Crystal record: Zr2MoC (P-6m2)

Zr2MoC was built from Zr2TiC (P-6m2; itself made from Ti2AlC by substitution) by replacing Ti by Mo.

How was it computed?
Structure relaxed by r2SCAN in our DFT code. Relaxed separately: the hybrid HSE06 (our DFT code) and PBEsol (our DFT code).

Computing times, on virtual CPUs of a shared Intel Xeon server
Method | k-points | One run
r2SCAN (our DFT code) | 14×14×3 | 1.7 min on 1 CPU
r2SCAN (VASP) | 14×14×3 | not given
PBEsol (our DFT code) | 14×14×3 | 45 s on 1 CPU
r2SCAN+SOC (our DFT code) | 14×14×3 | 1.8 min on 2 CPUs
HSE06 (our DFT code) | 11×11×3 | 90 s on 6 CPUs
HISS (our DFT code) | 11×11×3 | 1.7 min on 6 CPUs
One run is the wall time to compute the 8-atom cell from scratch, at fixed geometry with those k-points, plus any analysis of its bands, orbitals and charges, which differs between methods.

A machine-learned potential finds that this structure, once disturbed, distorts and gains at least 34 meV per atom. The formation energy's elemental references include diamond-cubic C. HSE06 tends to make a metal's bands too wide and its moments too large, so a GGA is often nearer to measurement. The density of states is a broadened average over interpolated bands, and can be 20% or more from the value at the Fermi level itself.

Where are the atoms?
data_Zr2MoC
_symmetry_space_group_name_H-M 'P-6m2'
_symmetry_Int_Tables_number 187
_cell_length_a 3.166
_cell_length_b 3.166
_cell_length_c 15.482
_cell_angle_alpha 90
_cell_angle_beta 90
_cell_angle_gamma 120
loop_
_atom_site_label
_atom_site_fract_x
_atom_site_fract_y
_atom_site_fract_z
C1 0 0 0.2671
Mo1 0.6667 0.3333 0.3385
Zr1 0.3333 0.6667 0.5
Zr2 0.6667 0.3333 0
Zr3 0.3333 0.6667 0.179

What is known of its stability?
At 0 K, PBEsol finds it unstable, with imaginary vibration at the zone centre (down to 48i cm⁻¹).

What does the calculation predict?
Property | Method and value
Formation energy (eV/atom) | r2SCAN gives −0.262, HSE06 gives −0.240, PBEsol gives −0.252
Volume per atom (Å³) | r2SCAN gives 16.80, HSE06 gives 16.62, PBEsol gives 16.32
Density of states at E_F (states/eV per atom) | r2SCAN gives 0.91, HSE06 gives 0.66, PBEsol gives 1.00
Highest phonon at Γ (cm⁻¹) | PBEsol gives 612

It has no band gap in r2SCAN, and the states at the Fermi level are mainly Zr d and Mo d. It has none in HSE06 or HISS either.